Trigonal In4PSb3 from first principles

In4PSb3 was derived from In4AsSb3 (Cm; itself made from InSb by substitution) by replacing As by P.

How was it computed?
Structure relaxed by PBEsol in the program VASP. Relaxed separately: the machine-learned potential PET-OMat-S.

Computing times, on virtual CPUs of a shared server
Method | k-points | One run
PBEsol (VASP) | 10×10×3 | 3.1 min on 2 CPUs
SCAN (VASP) | 10×10×3 | 11 min on 12 CPUs
PET-OMat-S | n/a | under 1 s on 1 CPU
One run is the wall time to compute the 8-atom cell from scratch, at fixed geometry with those k-points, plus any analysis of its bands, orbitals and charges, which differs between methods.

The density of states is a broadened average over interpolated bands, and can be 20% or more from the value at the Fermi level itself. The formation energy's elemental references include orthorhombic P.

What does the calculation predict?
Formation energy (eV/atom): PBEsol gives −0.059, PET-OMat-S gives −0.100
Volume per atom (Å³): PBEsol gives 32.21, PET-OMat-S gives 33.97
Bulk modulus (GPa): PET-OMat-S gives 40
Density of states at E_F (states/eV per atom): PBEsol gives 0.06
Highest phonon at Γ (cm⁻¹): PET-OMat-S gives 275

It has no band gap in PBEsol.

What is known of its stability?
At 0 K, local-orbital PBE+D3(BJ) in the program CP2K finds no imaginary vibration at the zone centre.

Where are the atoms?
The crystal is trigonal (P3m1). Its primitive cell in JSON:
{"lattice_angstrom": [[3.8856, -2.2433, 0.0], [3.8856, 2.2433, 0.0], [0.0, 0.0, 14.7797]], "species": ["P", "In", "In", "In", "In", "Sb", "Sb", "Sb"], "fractional": [[0.3333, 0.3333, 0.3174], [0.6667, 0.6667, 0.2712], [0.3333, 0.3333, 0.0105], [0.6667, 0.6667, 0.7508], [0.3333, 0.3333, 0.4907], [0.6667, 0.6667, 0.0792], [0.6667, 0.6667, 0.5604], [0.3333, 0.3333, 0.8198]]}